Relaxed structures: Ir5Ge7

One point defect at a time was put into Ir5Ge7: Ge vacancy (5-fold site); Ir-on-Ge antisite (5-fold site); Ge-on-Ir antisite (10-fold site). The perfect cell has 36 atoms. Its lattice was held, and the atoms relaxed.

Ir5Ge7 (I4mm), relaxed in r2SCAN:
{"group": "I4mm", "cell": {"a": 8.026, "c": 6.139}, "sites": [["Ge", "2a", 0, 0, 0.3908], ["Ge", "4b", 0, 0.5, 0.4035], ["Ge", "8c", 0.2146, 0.2146, 0.9938], ["Ir", "2a", 0, 0, 0.0009], ["Ir", "8d", 0, 0.2504, 0.658]]}

Ir5Ge7 (I4mm), relaxed in PBEsol:
{"group": "I4mm", "cell": {"a": 8.012, "c": 6.114}, "sites": [["Ge", "2a", 0, 0, 0.3892], ["Ge", "4b", 0, 0.5, 0.4042], ["Ge", "8c", 0.215, 0.215, 0.9935], ["Ir", "2a", 0, 0, 0.9981], ["Ir", "8d", 0, 0.2491, 0.659]]}

Ir5Ge7 (I4mm), relaxed in r2SCAN+rVV10:
{"group": "I4mm", "cell": {"a": 8.004, "c": 6.118}, "sites": [["Ge", "2a", 0, 0, 0.6097], ["Ge", "4b", 0, 0.5, 0.0964], ["Ge", "8c", 0.2147, 0.2147, 0.0062], ["Ir", "2a", 0, 0, 0.9997], ["Ir", "8d", 0, 0.2502, 0.3418]]}

A neutral Ge vacancy (5-fold site) in Ir5Ge7 (I4mm), 36-atom cell, relaxed in r2SCAN:
{"group": "I4mm", "cell": {"a": 8.026, "c": 18.416}, "sites": [["Ge", "2a", 0, 0, 0.2056], ["Ge", "2a", 0, 0, 0.5351], ["Ge", "4b", 0, 0.5, 0.0342], ["Ge", "4b", 0, 0.5, 0.2017], ["Ge", "4b", 0, 0.5, 0.3653], ["Ge", "8c", 0.2095, 0.2095, 0.9952], ["Ge", "8c", 0.2131, 0.2131, 0.665], ["Ge", "8c", 0.2172, 0.2172, 0.3355], ["Ir", "2a", 0, 0, 0.0126], ["Ir", "2a", 0, 0, 0.3358], ["Ir", "2a", 0, 0, 0.6667], ["Ir", "8d", 0, 0.2515, 0.7795], ["Ir", "8d", 0, 0.2528, 0.4481], ["Ir", "8d", 0, 0.2533, 0.1182]]}

A neutral Ge vacancy (5-fold site) in Ir5Ge7 (I4mm), 36-atom cell, relaxed in PBEsol:
{"group": "I4mm", "cell": {"a": 8.012, "c": 18.342}, "sites": [["Ge", "2a", 0, 0, 0.2058], ["Ge", "2a", 0, 0, 0.5359], ["Ge", "4b", 0, 0.5, 0.0336], ["Ge", "4b", 0, 0.5, 0.2014], ["Ge", "4b", 0, 0.5, 0.365], ["Ge", "8c", 0.2101, 0.2101, 0.9958], ["Ge", "8c", 0.2135, 0.2135, 0.6654], ["Ge", "8c", 0.2174, 0.2174, 0.3354], ["Ir", "2a", 0, 0, 0.0129], ["Ir", "2a", 0, 0, 0.3364], ["Ir", "2a", 0, 0, 0.6678], ["Ir", "8d", 0, 0.2496, 0.7794], ["Ir", "8d", 0, 0.2513, 0.4477], ["Ir", "8d", 0, 0.252, 0.1176]]}

A neutral Ir-on-Ge antisite (5-fold site) in Ir5Ge7 (I4mm), 36-atom cell, relaxed in r2SCAN:
{"group": "I4mm", "cell": {"a": 8.026, "c": 18.416}, "sites": [["Ge", "2a", 0, 0, 0.204], ["Ge", "2a", 0, 0, 0.5349], ["Ge", "4b", 0, 0.5, 0.0331], ["Ge", "4b", 0, 0.5, 0.1995], ["Ge", "4b", 0, 0.5, 0.3655], ["Ge", "8c", 0.2138, 0.2138, 0.0001], ["Ge", "8c", 0.2139, 0.2139, 0.6663], ["Ge", "8c", 0.2156, 0.2156, 0.3362], ["Ir", "2a", 0, 0, 0.0043], ["Ir", "2a", 0, 0, 0.3347], ["Ir", "2a", 0, 0, 0.665], ["Ir", "2a", 0, 0, 0.8705], ["Ir", "8d", 0, 0.2507, 0.1149], ["Ir", "8d", 0, 0.2516, 0.4474], ["Ir", "8d", 0, 0.2518, 0.7813]]}

A neutral Ir-on-Ge antisite (5-fold site) in Ir5Ge7 (I4mm), 36-atom cell, relaxed in PBEsol:
{"group": "I4mm", "cell": {"a": 8.012, "c": 18.342}, "sites": [["Ge", "2a", 0, 0, 0.2046], ["Ge", "2a", 0, 0, 0.5356], ["Ge", "4b", 0, 0.5, 0.0328], ["Ge", "4b", 0, 0.5, 0.1991], ["Ge", "4b", 0, 0.5, 0.3651], ["Ge", "8c", 0.214, 0.214, 0], ["Ge", "8c", 0.2144, 0.2144, 0.6667], ["Ge", "8c", 0.2163, 0.2163, 0.3364], ["Ir", "2a", 0, 0, 0.0055], ["Ir", "2a", 0, 0, 0.3355], ["Ir", "2a", 0, 0, 0.666], ["Ir", "2a", 0, 0, 0.8714], ["Ir", "8d", 0, 0.2492, 0.1146], ["Ir", "8d", 0, 0.2501, 0.4471], ["Ir", "8d", 0, 0.2501, 0.7807]]}

A neutral Ge-on-Ir antisite (10-fold site) in Ir5Ge7 (I4mm), 36-atom cell, relaxed in r2SCAN:
36
Lattice="0 8.026 0 8.026 0 0 4.013 -4.013 -9.2079" pbc="T T T"
Ir 8.026 -2.029 -8.385
Ir 6.03 -0.036 -8.204
Ir 10.022 -0.036 -8.204
Ir 8.026 2.015 -8.187
Ge 4.013 3.882 -6.851
Ge 4.013 0.12 -6.798
Ge 8.026 4.034 -6.758
Ge 6.514 -1.73 -6.369
Ge 9.538 -1.73 -6.369
Ir 8.026 0.121 -6.068
Ge 6.285 1.786 -6.148
Ge 9.767 1.786 -6.148
Ge 4.013 -2.038 -5.152
Ir 5.924 4.28 -5.185
Ir 10.128 4.28 -5.185
Ir 4.013 2.053 -5.12
Ge 8.026 -0.023 -3.707
Ge 8.026 4.011 -3.698
Ge 4.013 0.004 -3.579
Ge 2.301 2.26 -3.087
Ge 5.725 2.26 -3.087
Ir 4.013 4.016 -3.054
Ge 2.189 5.628 -2.97
Ge 5.837 5.628 -2.97
Ir 2 -0.066 -2.113
Ir 6.026 -0.066 -2.113
Ir 8.026 1.982 -2.145
Ir 8.026 5.97 -1.971
Ge 4.013 4.016 -0.651
Ge 4.013 -0.062 -0.624
Ge 8.026 3.954 -0.556
Ge 1.693 1.713 -0.108
Ge 6.333 1.713 -0.108
Ge 1.74 6.281 -0.012
Ge 6.286 6.281 -0.012
Ir 0 8.001 -0.001

A neutral Ge-on-Ir antisite (10-fold site) in Ir5Ge7 (I4mm), 36-atom cell, relaxed in PBEsol:
36
Lattice="0 8.012 0 8.012 0 0 4.006 -4.006 -9.1709" pbc="T T T"
Ir 8.012 -2.011 -8.326
Ir 6.028 -0.032 -8.166
Ir 9.996 -0.032 -8.166
Ir 8.012 1.998 -8.155
Ge 4.006 0.142 -6.771
Ge 4.006 3.865 -6.84
Ge 8.012 4.024 -6.727
Ge 6.475 -1.732 -6.329
Ge 9.549 -1.732 -6.329
Ir 8.012 0.108 -6.068
Ge 6.284 1.794 -6.122
Ge 9.739 1.794 -6.122
Ir 5.909 4.236 -5.158
Ir 10.115 4.236 -5.158
Ge 4.006 -2.064 -5.108
Ir 4.006 2.056 -5.096
Ge 8.012 -0.03 -3.705
Ge 8.012 4.004 -3.677
Ge 4.006 0.014 -3.563
Ge 2.286 2.262 -3.087
Ge 5.726 2.262 -3.087
Ir 4.006 4.015 -3.057
Ge 2.188 5.625 -2.951
Ge 5.824 5.625 -2.951
Ir 1.988 -0.059 -2.104
Ir 6.024 -0.059 -2.104
Ir 8.012 1.968 -2.131
Ir 8.012 5.975 -1.968
Ge 4.006 4.008 -0.657
Ge 4.006 -0.053 -0.612
Ge 8.012 3.95 -0.557
Ge 1.7 1.717 -0.113
Ge 6.312 1.717 -0.113
Ge 1.739 6.27 -0.014
Ge 6.273 6.27 -0.014
Ir 8.012 7.992 -0.022

A neutral Ge-on-Ir antisite (10-fold site) in Ir5Ge7 (I4mm), 36-atom cell, relaxed in r2SCAN+rVV10:
36
Lattice="0 8.0041 0 8.0041 0 0 4.002 -4.002 -9.1764" pbc="T T T"
Ir 8.004 -2.021 -8.351
Ir 6.015 -0.035 -8.177
Ir 9.993 -0.035 -8.177
Ir 8.004 2.01 -8.158
Ge 4.002 0.122 -6.774
Ge 4.002 3.871 -6.832
Ge 8.004 4.025 -6.732
Ge 6.488 -1.724 -6.342
Ge 9.52 -1.724 -6.342
Ir 8.004 0.119 -6.052
Ge 6.27 1.785 -6.124
Ge 9.738 1.785 -6.124
Ir 5.908 4.262 -5.166
Ir 10.1 4.262 -5.166
Ge 4.002 -2.031 -5.137
Ir 4.002 2.047 -5.102
Ge 8.004 -0.028 -3.697
Ge 8.004 3.999 -3.684
Ge 4.002 0.002 -3.571
Ge 2.293 2.253 -3.077
Ge 5.711 2.253 -3.077
Ir 4.002 4.004 -3.047
Ge 2.186 5.613 -2.958
Ge 5.818 5.613 -2.958
Ir 1.994 -0.066 -2.107
Ir 6.01 -0.066 -2.107
Ir 8.004 1.974 -2.137
Ir 8.004 5.954 -1.967
Ge 4.002 4.006 -0.651
Ge 4.002 -0.06 -0.62
Ge 8.004 3.943 -0.555
Ge 1.691 1.71 -0.108
Ge 6.313 1.71 -0.108
Ge 1.736 6.264 -0.011
Ge 6.268 6.264 -0.011
Ir 8.004 7.981 -0.006
